Relaxed structures: Mo2ReS6

Hydrostatic pressure was applied to Mo2ReS6. The atoms and the lattice relaxed at each pressure.

Mo2ReS6 (P3m1), at 1 GPa, spin-polarized, relaxed in PBE+D3(BJ) (VASP):
{"group": "P3m1", "cell": {"a": 3.142, "c": 17.671}, "sites": [["Mo", "1a", 0, 0, 0], ["Mo", "1c", "2/3", "1/3", 0.3343], ["Re", "1b", "1/3", "2/3", 0.6669], ["S", "1a", 0, 0, 0.5778], ["S", "1a", 0, 0, 0.7547], ["S", "1b", "1/3", "2/3", 0.2457], ["S", "1b", "1/3", "2/3", 0.4229], ["S", "1c", "2/3", "1/3", 0.0885], ["S", "1c", "2/3", "1/3", 0.9113]]}

Mo2ReS6 (P3m1), at 1.5 GPa, spin-polarized, relaxed in PBE+D3(BJ) (VASP):
{"group": "P3m1", "cell": {"a": 3.14, "c": 17.562}, "sites": [["Mo", "1a", 0, 0, 0.9999], ["Mo", "1c", "2/3", "1/3", 0.3342], ["Re", "1b", "1/3", "2/3", 0.667], ["S", "1a", 0, 0, 0.5775], ["S", "1a", 0, 0, 0.7552], ["S", "1b", "1/3", "2/3", 0.2451], ["S", "1b", "1/3", "2/3", 0.4234], ["S", "1c", "2/3", "1/3", 0.089], ["S", "1c", "2/3", "1/3", 0.9107]]}

Mo2ReS6 (P3m1), at 2 GPa, spin-polarized, relaxed in PBE+D3(BJ) (VASP):
{"group": "P3m1", "cell": {"a": 3.132, "c": 17.496}, "sites": [["Mo", "1a", 0, 0, 0.0001], ["Mo", "1c", "2/3", "1/3", 0.3341], ["Re", "1b", "1/3", "2/3", 0.667], ["S", "1a", 0, 0, 0.5767], ["S", "1a", 0, 0, 0.7558], ["S", "1b", "1/3", "2/3", 0.2446], ["S", "1b", "1/3", "2/3", 0.4237], ["S", "1c", "2/3", "1/3", 0.0895], ["S", "1c", "2/3", "1/3", 0.9105]]}
